Magnetic moments of Pr3RuNi (P63/m)

The starting structure is that of Er3Ru2 (P63/m), with Er replaced by Pr, and the Ru on one of its sites replaced by Ni.

VASP relaxed the atoms and the lattice in PBE, with PBE PAW potentials (Ni_pv, Ru_pv, Pr_3), a 520 eV cutoff, Gaussian smearing of 0.1 eV and 4×4×6 k-points along the computed cell's own vectors. The spins are collinear and spin–orbit coupling is left out, so no moment has an orbital part. An atom's moment is the part within a sphere round it, so the atoms' moments needn't add up to the cell's.

Computing times, on virtual CPUs of a shared Intel Xeon server
Method | k-points | Work | Runs | Total CPU time
PBE (VASP) | 4×4×6 | 1 cell of 10 atoms, relaxed | 8 | 13 h
A total includes any relaxation, mostly from another method's geometry, and further runs for band edges, spin states, other properties or references, whose cells and meshes can differ.

The 4f electrons of Pr are frozen in the core, as in Pr³⁺, so no computed moment includes theirs. By Hund's rules the free ion has 3.2 μB, from spin and orbit together, and a crystal's field can lower that. The PBE formation energy is against the pure elements, each relaxed by the same method, and has no fitted corrections. In a test on known compounds, such values lay typically 0.05 eV per atom from measured enthalpies, and over 0.18 in one case of ten. It doesn't show whether the crystal is stable against other compounds.

The crystal is hexagonal (P63/m). Its 10-atom cell in extended XYZ format, in Å:
10
Lattice="7.7961 0 0 -3.8981 6.7516 0 0 0 4.9741" pbc="T T T"
Ni 3.898 2.251 3.731
Ni 0 4.501 1.244
Ru 0 0 2.487
Ru 0 0 0
Pr 2.898 4.247 1.244
Pr 1.229 6.365 3.731
Pr 6.127 2.119 1.244
Pr -2.229 4.633 3.731
Pr 1 2.505 3.731
Pr 2.669 0.386 1.244

Spin moments in μB, without the 4f electrons of Pr, in the same order of atoms:
PBE: 0.00 0.00 0.00 0.00 0.00 0.00 0.00 0.00 0.00 0.00

Net spin moment of the 10-atom cell, without the 4f electrons of Pr: PBE gives 0.00 μB
Formation energy: PBE gives −0.128 eV/atom
Volume: PBE gives 26.18 Å³ per atom

In PBE the state given has no atom with a moment of 0.1 μB or more, and no gap or one of under 0.1 eV. Its spins started with sizes of 1.5 μB on Ni. The crystal was first relaxed from a start with parallel spins, and two other patterns of signs were then tried at that geometry. Both ended with much the same moments as the first. An order that wasn't tried may lie lower. The relaxation kept the symmetry of the atoms and their starting spins. Any distortions of under 0.02 Å were then averaged out.